LiGaS2 (P-3m1)

The starting structure is that of FeS (P6_3/mmc), with Fe replaced by equal parts of Li and Ga in one ordered arrangement.

Structure relaxed by PBEsol in the program GPAW. Also run on that structure: the hybrid HSE06@PBE (GPAW) and rSCAN (GPAW). Relaxed separately: the machine-learned potential PET-OMAD-S.

Computing times, on virtual CPUs of a shared server
Method | k-points | One run
PBEsol (GPAW) | 9×9×5 | 26 s on 1 CPU
rSCAN (GPAW) | 9×9×5 | 39 s on 2 CPUs
HSE06@PBE (GPAW) | 5×5×3 | 33 s on 1 CPU
PET-OMAD-S | n/a | under 1 s on 1 CPU
One run is the wall time to compute the 4-atom cell from scratch, at fixed geometry with those k-points, plus any analysis of its bands, orbitals and charges, which differs between methods.

The HSE06@PBE k-mesh misses a band edge, which was reached by a step of 0.14 eV along the PBEsol bands. The formation energy's elemental references include the S8 molecule. In PBEsol, the conduction edge lies off the points of symmetry and was only roughly located, which at times puts the electron mass 10% or more off. In PBEsol, the valence edge lies off the points of symmetry and was only roughly located, which at times puts the hole mass 10% or more off.

The crystal is trigonal (P-3m1). Its primitive cell in POSCAR format:
LiGaS2
1.0
3.5243 0 0
-1.7621 3.0521 0
0 0 6.0511
Li S Ga
1 2 1
Direct
0 0 0
0.6667 0.3333 0.7294
0.3333 0.6667 0.2706
0 0 0.5

At 0 K, PBEsol finds no imaginary vibration at the zone centre.

Property | Method and value
Band gap (eV) | PBEsol gives 1.37, HSE06@PBE gives 2.31, rSCAN gives 1.82
Formation energy (eV/atom) | PBEsol gives −0.948, PET-OMAD-S gives −0.933
Volume per atom (Å³) | PBEsol gives 16.27, PET-OMAD-S gives 16.20
Bulk modulus (GPa) | PBEsol gives 64, PET-OMAD-S gives 66
Harmonic-mean electron mass (m_e) | PBEsol gives 0.378, rSCAN gives 0.395
Harmonic-mean hole mass (m_e) | PBEsol gives 0.52, rSCAN gives 0.54

In PBEsol the gap is indirect; the valence edge is mainly S p; the conduction edge is mainly Ga s and S p.

A sample of this composition has been made, with a cell that fits Pna21 (quoted by Vu et al., 2020).